Relaxed structures: Sc3AuIn2

In Sc3AuIn2, every Sc atom was replaced by Mg or Ti. Each began in the structure of Sc3AuIn2, and the atoms and the lattice relaxed within its symmetry.

Sc3AuIn2 (P4/mmm), relaxed in r2SCAN (VASP):
{"group": "P4/mmm", "cell": {"a": 3.305, "c": 11.777}, "sites": [["Au", "1d", 0.5, 0.5, 0.5], ["In", "2h", 0.5, 0.5, 0.1752], ["Sc", "1a", 0, 0, 0], ["Sc", "2g", 0, 0, 0.351]]}

Sc3AuIn2 (P4/mmm), relaxed in PBEsol (VASP):
{"group": "P4/mmm", "cell": {"a": 3.279, "c": 11.595}, "sites": [["Au", "1d", 0.5, 0.5, 0.5], ["In", "2h", 0.5, 0.5, 0.1752], ["Sc", "1a", 0, 0, 0], ["Sc", "2g", 0, 0, 0.3505]]}

Sc3AuIn2 (P4/mmm), relaxed in SOGGA (VASP):
{"group": "P4/mmm", "cell": {"a": 3.27, "c": 11.579}, "sites": [["Au", "1d", 0.5, 0.5, 0.5], ["In", "2h", 0.5, 0.5, 0.1753], ["Sc", "1a", 0, 0, 0], ["Sc", "2g", 0, 0, 0.3505]]}

Sc3AuIn2 (P4/mmm), relaxed in TPSS (VASP):
{"group": "P4/mmm", "cell": {"a": 3.313, "c": 11.613}, "sites": [["Au", "1d", 0.5, 0.5, 0.5], ["In", "2h", 0.5, 0.5, 0.1752], ["Sc", "1a", 0, 0, 0], ["Sc", "2g", 0, 0, 0.3497]]}

Sc3AuIn2 (P4/mmm), relaxed in LDA (SIESTA):
{"group": "P4/mmm", "cell": {"a": 3.267, "c": 11.283}, "sites": [["Au", "1d", 0.5, 0.5, 0.5], ["In", "2h", 0.5, 0.5, 0.1751], ["Sc", "1a", 0, 0, 0], ["Sc", "2g", 0, 0, 0.3501]]}

Mg3AuIn2 (P4/mmm), relaxed in PBEsol (VASP):
{"group": "P4/mmm", "cell": {"a": 3.322, "c": 11.294}, "sites": [["Au", "1d", 0.5, 0.5, 0.5], ["In", "2h", 0.5, 0.5, 0.1808], ["Mg", "1a", 0, 0, 0], ["Mg", "2g", 0, 0, 0.3633]]}

Ti3AuIn2 (P4/mmm), relaxed in PBEsol (VASP):
{"group": "P4/mmm", "cell": {"a": 2.955, "c": 12.188}, "sites": [["Au", "1d", 0.5, 0.5, 0.5], ["In", "2h", 0.5, 0.5, 0.1733], ["Ti", "1a", 0, 0, 0], ["Ti", "2g", 0, 0, 0.3469]]}

Ti3AuIn2 (P4/mmm), relaxed in SOGGA (VASP):
{"group": "P4/mmm", "cell": {"a": 2.947, "c": 12.156}, "sites": [["Au", "1d", 0.5, 0.5, 0.5], ["In", "2h", 0.5, 0.5, 0.1733], ["Ti", "1a", 0, 0, 0], ["Ti", "2g", 0, 0, 0.347]]}

Ti3AuIn2 (P4/mmm), relaxed in TPSS (VASP):
{"group": "P4/mmm", "cell": {"a": 2.975, "c": 12.247}, "sites": [["Au", "1d", 0.5, 0.5, 0.5], ["In", "2h", 0.5, 0.5, 0.1732], ["Ti", "1a", 0, 0, 0], ["Ti", "2g", 0, 0, 0.3464]]}

Ti3AuIn2 (P4/mmm), relaxed in LDA (SIESTA):
{"group": "P4/mmm", "cell": {"a": 2.927, "c": 12.105}, "sites": [["Au", "1d", 0.5, 0.5, 0.5], ["In", "2h", 0.5, 0.5, 0.173], ["Ti", "1a", 0, 0, 0], ["Ti", "2g", 0, 0, 0.3461]]}

Ti3AuIn2 (P4/mmm), held on the lattice of Sc3AuIn2, spin-polarized, relaxed in r2SCAN (VASP):
{"group": "P4/mmm", "cell": {"a": 3.305, "c": 11.777}, "sites": [["Au", "1d", 0.5, 0.5, 0.5], ["In", "2h", 0.5, 0.5, 0.1781], ["Ti", "1a", 0, 0, 0], ["Ti", "2g", 0, 0, 0.3569]]}

Ti3AuIn2 (P4/mmm), held on the lattice of Sc3AuIn2, spin-polarized, relaxed in PBEsol (VASP):
{"group": "P4/mmm", "cell": {"a": 3.279, "c": 11.596}, "sites": [["Au", "1d", 0.5, 0.5, 0.5], ["In", "2h", 0.5, 0.5, 0.1767], ["Ti", "1a", 0, 0, 0], ["Ti", "2g", 0, 0, 0.3539]]}
